Relaxed structures: Ga6PAs5

In Ga6PAs5, every Ga atom was replaced by Al or In. Each began in the structure of Ga6PAs5, and the atoms and the lattice relaxed within its symmetry.

Ga6PAs5 (R3), relaxed in PBEsol (VASP):
{"group": "R3", "cell": {"a": 6.862, "c": 19.596}, "sites": [["As", "3a", 0, 0, 0.1262], ["As", "3a", 0, 0, 0.4569], ["As", "9b", 0.0025, 0.669, 0.6246], ["Ga", "3a", 0, 0, 0.0015], ["Ga", "3a", 0, 0, 0.3317], ["Ga", "3a", 0, 0, 0.6695], ["Ga", "9b", 0.0099, 0.6688, 0.4991], ["P", "3a", 0, 0, 0.7912]]}

Al6PAs5 (R3), held on the lattice of Ga6PAs5, relaxed in HSE06 (VASP):
{"group": "R3", "cell": {"a": 6.884, "c": 19.654}, "sites": [["Al", "3a", 0, 0, 0.3308], ["Al", "3a", 0, 0, 0.6679], ["Al", "3a", 0, 0, 0.9989], ["Al", "9b", 0.0016, 0.6754, 0.1675], ["As", "3a", 0, 0, 0.5427], ["As", "3a", 0, 0, 0.8741], ["As", "9b", 0.0021, 0.6687, 0.0421], ["P", "3a", 0, 0, 0.2088]]}

Al6PAs5 (R3), held on the lattice of Ga6PAs5, relaxed in PBEsol (VASP):
{"group": "R3", "cell": {"a": 6.862, "c": 19.596}, "sites": [["Al", "3a", 0, 0, 0.3306], ["Al", "3a", 0, 0, 0.6681], ["Al", "3a", 0, 0, 0.9986], ["Al", "9b", 0.002, 0.6759, 0.1675], ["As", "3a", 0, 0, 0.5429], ["As", "3a", 0, 0, 0.8738], ["As", "9b", 0.0025, 0.669, 0.0422], ["P", "3a", 0, 0, 0.2088]]}

Al6PAs5 (R3), held on the lattice of Ga6PAs5, relaxed in r2SCAN (VASP):
{"group": "R3", "cell": {"a": 6.871, "c": 19.633}, "sites": [["Al", "3a", 0, 0, 0.3308], ["Al", "3a", 0, 0, 0.6678], ["Al", "3a", 0, 0, 0.9989], ["Al", "9b", 0.0015, 0.6753, 0.1675], ["As", "3a", 0, 0, 0.5427], ["As", "3a", 0, 0, 0.8742], ["As", "9b", 0.0021, 0.6686, 0.0421], ["P", "3a", 0, 0, 0.2088]]}
